Crystal record: Rb2ZrCl4Br2 (I4/mmm)

Rb2ZrCl4Br2 was derived from Rb2TiCl4Br2 (Fmmm; itself a constructed crystal) by replacing Ti by Zr.

Method
We optimised the atoms and lattice with plane-wave r2SCAN, keeping the symmetry. We then ran the hybrid HSE06 on the result. For comparison we relaxed it with PBEsol.

Computing times, on virtual CPUs of a shared Intel Xeon server
Method | k-points | One run
r2SCAN | 5×5×5 | 2.4 min on 1 CPU
PBEsol | 5×5×5 | 80 s on 1 CPU
r2SCAN+rVV10+SOC | 5×5×5 | 2.8 min on 2 CPUs
HSE06 | 2×2×2 | 1.8 min on 1 CPU
RS-DDH | 3×3×3 | 3.1 min on 1 CPU
One run is the wall time to compute the 9-atom cell from scratch, at fixed geometry with those k-points, plus any analysis of its bands, orbitals and charges, which differs between methods. One run of RS-DDH leaves out the run for its permittivity. Semilocal runs correct the energies, forces and stresses of HSE06 for a coarse k-mesh, and a single run's time leaves them out.

The formation energy's elemental references include the Br2 molecule. The HSE06 k-mesh is coarse, which can put its gap about 0.05 eV off.

Structure
The crystal is tetragonal (I4/mmm). Its primitive cell in fractional coordinates:
a, b, c = 7.386, 7.335, 7.386 Å; α, β, γ = 60.22°, 59.55°, 60.22°
Cl 0.7621 0.2379 0.2379
Cl 0.2379 0.7621 0.7621
Cl 0.2379 0.2379 0.7621
Cl 0.7621 0.7621 0.2379
Zr 0 0 0
Br 0.2513 0.7487 0.2513
Br 0.7487 0.2513 0.7487
Rb 0.25 0.25 0.25
Rb 0.75 0.75 0.75

Properties
Band gap (eV): r2SCAN gives 3.52, HSE06 gives 4.32, PBEsol gives 3.05
Formation energy (eV/atom): r2SCAN gives −2.186, PBEsol gives −1.948
Volume per atom (Å³): r2SCAN gives 31.43, PBEsol gives 30.38
Mean static permittivity: r2SCAN gives 8.5, PBEsol gives 10.6

In r2SCAN the gap is direct; the valence edge is mainly Br p and Cl p; the conduction edge is mainly Zr d. The hybrid RS-DDH in a DFT program disagrees on the band gap, giving 5.71 eV.

Experiment
The measured optical gap is 3.778 eV (Zheng et al., 2022; on samples of about this composition whose sites are disordered; an optical onset is not the band gap), while HSE06 gives 4.32 eV.

Stability
At 0 K, r2SCAN finds it unstable, with imaginary vibration at the zone centre (down to 27i cm⁻¹).